Relaxed structures: KLaTi2O6

In KLaTi2O6, one O atom in 18 (site 3 of 3) was replaced by N, P or Cl. All runs used one cell of 30 atoms, in which the atoms and the lattice relaxed.

P substituting for O (site 3 of 3) in KLaTi2O6 (Amm2), 1 in 18, spin-polarized, relaxed in PBE (Quantum ESPRESSO):
30
Lattice="-0.0126 -0.0103 -5.571 -8.7543 -0.0061 -0.0182 0 8.322 -2.7701" pbc="T T T"
O -7.124 6.874 -6.997
O -1.767 6.872 -7.038
O -4.713 2.671 -5.668
Ti -6.452 2.752 -5.574
K -4.312 5.323 -5.609
La -8.633 5.502 -5.56
La -8.739 0.012 -5.535
K -4.106 -0.007 -5.528
Ti -1.97 2.817 -5.471
P -4.431 8.291 -5.515
O -0.149 2.957 -5.359
O -2.282 4.223 -4.266
O -6.866 1.396 -4.184
O -2.081 1.399 -4.234
O -6.752 4.175 -4.232
O -7.094 6.952 -4.203
O -1.781 6.969 -4.209
O -0.05 0.143 -2.996
O -0.104 5.262 -2.955
Ti -6.801 -0.007 -2.797
La -8.594 2.763 -2.758
K -4.277 2.987 -2.821
Ti -6.506 5.544 -2.796
O -4.773 5.676 -2.767
Ti -1.938 0.037 -2.707
Ti -1.885 5.491 -2.749
O -2.049 4.118 -1.47
O -7.119 1.397 -1.366
O -1.73 1.407 -1.397
O -6.915 4.136 -1.428

Cl substituting for O (site 3 of 3) in KLaTi2O6 (Amm2), 1 in 18, spin-polarized, relaxed in PBE (Quantum ESPRESSO):
30
Lattice="-0.0015 -0.0002 -5.5603 -8.575 -0.0003 -0.0022 -0.0005 8.3336 -2.7798" pbc="T T T"
O -6.783 6.945 -6.989
O -1.726 6.931 -6.984
O -4.05 2.669 -5.576
Ti -6.649 2.813 -5.585
Ti -2.285 2.767 -5.58
O -8.49 2.986 -5.594
K -4.408 5.387 -5.574
La -0.144 5.489 -5.583
O -8.569 8.326 -5.542
O -6.785 1.384 -4.208
O -1.723 1.4 -4.203
O -6.476 4.156 -4.19
O -1.936 4.161 -4.185
O -6.725 6.94 -4.184
O -1.772 6.927 -4.186
Ti -6.715 -0.001 -2.802
Cl -4.257 0.003 -2.847
Ti -1.853 0 -2.797
La -0.139 2.847 -2.804
K -4.405 2.949 -2.795
O -8.487 5.351 -2.833
Ti -6.646 5.524 -2.807
Ti -2.288 5.568 -2.8
O -4.052 5.662 -2.789
O -6.738 1.392 -1.404
O -1.76 1.407 -1.406
O -6.488 4.174 -1.41
O -1.926 4.172 -1.405
K -4.55 0 -0.06
La -0.024 0 -0.022
